Relaxed structures: Hf3CN2

The C and N atoms of Hf3CN2 were arranged in different patterns on the sites that they share. All patterns used one cell of 12 atoms with 6 of these sites, and the atoms and the lattice relaxed.

Hf3CN2 (C2/m), C2/m order with 50% unlike pairs, relaxed in LDA (SIESTA):
{"group": "C2/m", "cell": {"a": 16.556, "b": 3.187, "c": 5.525, "beta": 109.49}, "sites": [["C", "4i", 0.0847, 0.5, 0.9168], ["Hf", "2a", 0, 0, 0], ["Hf", "2d", 0, 0.5, 0.5], ["Hf", "4i", 0.1657, 0.5, 0.3309], ["Hf", "4i", 0.1661, 0, 0.8336], ["N", "4i", 0.0843, 0, 0.4186], ["N", "4i", 0.2492, 0, 0.2518]]}

Hf3CN2 (C2/m), C2/m order with 44% unlike pairs, relaxed in LDA (SIESTA):
{"group": "C2/m", "cell": {"a": 16.558, "b": 3.187, "c": 5.528, "beta": 109.47}, "sites": [["C", "4i", 0.1659, 0.5, 0.0001], ["Hf", "4i", 0.0837, 0.5, 0.247], ["Hf", "4i", 0.0842, 0, 0.7531], ["Hf", "4i", 0.2498, 0, 0.2473], ["N", "2a", 0, 0, 0], ["N", "2d", 0, 0.5, 0.5], ["N", "4i", 0.1647, 0, 0.4974]]}

Hf3CN2 (C2/m), relaxed in LDA (SIESTA):
{"group": "C2/m", "cell": {"a": 5.532, "b": 3.19, "c": 7.798, "beta": 90.03}, "sites": [["C", "2d", 0, 0.5, 0.5], ["Hf", "2b", 0, 0.5, 0], ["Hf", "4i", 0.1668, 0, 0.3354], ["N", "4i", 0.1667, 0, 0.8385]]}
